Relaxed structures: V2Mo2O11

In V2Mo2O11, every V atom was replaced by Nb or Ta. Each began in the structure of V2Mo2O11, and the atoms and the lattice relaxed within its symmetry.

Ta2Mo2O11 (R-3m), relaxed in PBE+D3(BJ):
{"group": "R-3m", "cell": {"a": 5.672, "c": 25.36}, "sites": [["Mo", "6c", 0, 0, 0.1144], ["O", "6c", 0, 0, 0.1818], ["O", "9e", 0, 0.5, 0], ["O", "18h", 0.0101, 0.505, 0.2429], ["Ta", "6c", 0, 0, 0.3726]]}

Nb2Mo2O11 (R-3m), held on the lattice of V2Mo2O11, relaxed in PBE+D3(BJ):
{"group": "R-3m", "cell": {"a": 5.429, "c": 24.841}, "sites": [["Mo", "6c", 0, 0, 0.1225], ["Nb", "6c", 0, 0, 0.3753], ["O", "6c", 0, 0, 0.1917], ["O", "9e", 0, 0.5, 0], ["O", "18h", 0.0163, 0.5081, 0.237]]}
